Computed properties of LaPdIn4 (Cmcm)

The starting structure is a calculated one from the Open Quantum Materials Database.

Method
We optimised the atoms and lattice with plane-wave r2SCAN in our DFT code, keeping the symmetry. We then ran the hybrid HSE06 (our DFT code) on the result. For comparison we relaxed it with PBEsol (our DFT code).

Computing times, on virtual CPUs of a shared AMD EPYC server
Method | k-points | One run
r2SCAN (our DFT code) | 7×7×4 | 1.7 min on 1 CPU
r2SCAN (VASP) | 7×7×4 | not given
PBEsol (our DFT code) | 7×7×4 | 69 s on 1 CPU
r2SCAN+rVV10 (our DFT code) | 7×7×4 | 53 s on 2 CPUs
HSE06 (our DFT code) | 7×7×4 | 78 s on 12 CPUs
HISS (our DFT code) | 7×7×4 | 83 s on 12 CPUs
One run is the wall time to compute the 12-atom cell from scratch, at fixed geometry with those k-points, plus any analysis of its bands, orbitals and charges, which differs between methods.

HSE06 tends to make a metal's bands too wide and its moments too large, so a GGA is often nearer to measurement. The density of states is a broadened average over interpolated bands, and can be 20% or more from the value at the Fermi level itself.

Properties
Formation energy (eV/atom): r2SCAN gives −0.638, PBEsol gives −0.567
Volume per atom (Å³): r2SCAN gives 24.12, PBEsol gives 23.38
Bulk modulus (GPa): PBEsol gives 74
Density of states within 0.4 eV of E_F (states/eV per atom): r2SCAN gives 0.35, HSE06 gives 0.29, PBEsol gives 0.37
Shear modulus (GPa): PBEsol gives 33
Debye temperature from elasticity (K): PBEsol gives 231

It has no band gap in r2SCAN. It has none in HSE06 or HISS either.

Experiment
The measured lattice constant a is 4.5462 Å (Carnicom et al., 2017), while r2SCAN gives 4.598 Å. The measured lattice constant c is 7.31 Å (Carnicom et al., 2017), while r2SCAN gives 7.375 Å. The measured lattice constant b is 16.9208 Å (Carnicom et al., 2017), while r2SCAN gives 17.066 Å. The measured volume per atom is 23.43 Å³ (Carnicom et al., 2017), while r2SCAN gives 24.12 Å³.

Stability
At 0 K, PBEsol finds no imaginary vibration at the zone centre.

Structure
data_LaPdIn4
_symmetry_space_group_name_H-M 'Cmcm'
_symmetry_Int_Tables_number 63
_cell_length_a 4.598
_cell_length_b 17.066
_cell_length_c 7.375
_cell_angle_alpha 90
_cell_angle_beta 90
_cell_angle_gamma 90
loop_
_atom_site_label
_atom_site_fract_x
_atom_site_fract_y
_atom_site_fract_z
Pd1 0 0.275 0.25
In1 0 0 0
In2 0 0.4304 0.25
In3 0 0.1842 0.5501
La1 0 0.6196 0.25